Relaxed structures: Ge2InGaTe5

Hydrostatic pressure was applied to Ge2InGaTe5. The atoms and the lattice relaxed at each pressure.

Ge2InGaTe5 (P3m1), at 1 GPa, relaxed in rVV10:
{"group": "P3m1", "cell": {"a": 4.244, "c": 16.692}, "sites": [["Ga", "1a", 0, 0, 0.3316], ["Ge", "1b", "1/3", "2/3", 0.8979], ["Ge", "1c", "2/3", "1/3", 0.1119], ["In", "1a", 0, 0, 0.6731], ["Te", "1a", 0, 0, 0.9981], ["Te", "1b", "1/3", "2/3", 0.2069], ["Te", "1b", "1/3", "2/3", 0.5776], ["Te", "1c", "2/3", "1/3", 0.411], ["Te", "1c", "2/3", "1/3", 0.7918]]}

Ge2InGaTe5 (P3m1), at 2 GPa, relaxed in rVV10:
{"group": "P3m1", "cell": {"a": 4.22, "c": 16.502}, "sites": [["Ga", "1a", 0, 0, 0.3317], ["Ge", "1b", "1/3", "2/3", 0.8977], ["Ge", "1c", "2/3", "1/3", 0.1121], ["In", "1a", 0, 0, 0.6721], ["Te", "1a", 0, 0, 0.9989], ["Te", "1b", "1/3", "2/3", 0.2085], ["Te", "1b", "1/3", "2/3", 0.5751], ["Te", "1c", "2/3", "1/3", 0.4125], ["Te", "1c", "2/3", "1/3", 0.7913]]}

Ge2InGaTe5 (P3m1), at 3 GPa, relaxed in rVV10:
{"group": "P3m1", "cell": {"a": 4.197, "c": 16.337}, "sites": [["Ga", "1a", 0, 0, 0.3315], ["Ge", "1b", "1/3", "2/3", 0.8975], ["Ge", "1c", "2/3", "1/3", 0.1122], ["In", "1a", 0, 0, 0.6713], ["Te", "1a", 0, 0, 0.9998], ["Te", "1b", "1/3", "2/3", 0.2098], ["Te", "1b", "1/3", "2/3", 0.5731], ["Te", "1c", "2/3", "1/3", 0.4137], ["Te", "1c", "2/3", "1/3", 0.7911]]}
